Relaxed structures: LiNbO3

Biaxial strain was applied to LiNbO3 in the (11-20) plane. Positive strain is tensile. The atoms and the rest of the lattice relaxed, so that the only stress is the imposed one.

LiNbO3 (R3c), -2.4% biaxial strain in the (11-20) plane, relaxed in PBE (Quantum ESPRESSO):
{"group": "Cc", "cell": {"a": 8.771, "b": 5.274, "c": 5.416, "beta": 122.67}, "sites": [["Li", "4a", 0.4697, 0.2544, 0.1582], ["Nb", "4a", 0.254, 0.2546, 0.4994], ["O", "4a", 0.0133, 0.1248, 0.3136], ["O", "4a", 0.2069, 0.4291, 0.8107], ["O", "4a", 0.3343, 0.0592, 0.3026]]}

LiNbO3 (R3c), -1.2% biaxial strain in the (11-20) plane, relaxed in PBE (Quantum ESPRESSO):
{"group": "Cc", "cell": {"a": 8.879, "b": 5.231, "c": 5.482, "beta": 122.67}, "sites": [["Li", "4a", 0.469, 0.2521, 0.1567], ["Nb", "4a", 0.2519, 0.2523, 0.4993], ["O", "4a", 0.0144, 0.1257, 0.3116], ["O", "4a", 0.2087, 0.4301, 0.8106], ["O", "4a", 0.3343, 0.0574, 0.3063]]}

LiNbO3 (R3c), +1.2% biaxial strain in the (11-20) plane, relaxed in PBE (Quantum ESPRESSO):
{"group": "Cc", "cell": {"a": 9.095, "b": 5.152, "c": 5.616, "beta": 122.67}, "sites": [["Li", "4a", 0.468, 0.2486, 0.1532], ["Nb", "4a", 0.2478, 0.2481, 0.4986], ["O", "4a", 0.017, 0.1263, 0.3097], ["O", "4a", 0.2116, 0.4329, 0.8096], ["O", "4a", 0.3339, 0.0534, 0.3135]]}

LiNbO3 (R3c), +2.4% biaxial strain in the (11-20) plane, relaxed in PBE (Quantum ESPRESSO):
{"group": "Cc", "cell": {"a": 9.203, "b": 5.117, "c": 5.682, "beta": 122.67}, "sites": [["Li", "4a", 0.4676, 0.2475, 0.1504], ["Nb", "4a", 0.2459, 0.2461, 0.4979], ["O", "4a", 0.0184, 0.1261, 0.3098], ["O", "4a", 0.2126, 0.4346, 0.809], ["O", "4a", 0.3336, 0.0509, 0.3174]]}

LiNbO3 (R3c), +2.4% biaxial strain in the (11-20) plane, other dimensions held, relaxed in PBE (Quantum ESPRESSO):
{"group": "Cc", "cell": {"a": 9.203, "b": 5.189, "c": 5.682, "beta": 122.67}, "sites": [["Li", "4a", 0.4668, 0.2491, 0.149], ["Nb", "4a", 0.247, 0.2475, 0.4975], ["O", "4a", 0.0184, 0.1307, 0.3111], ["O", "4a", 0.2144, 0.4369, 0.8106], ["O", "4a", 0.3315, 0.0503, 0.3163]]}
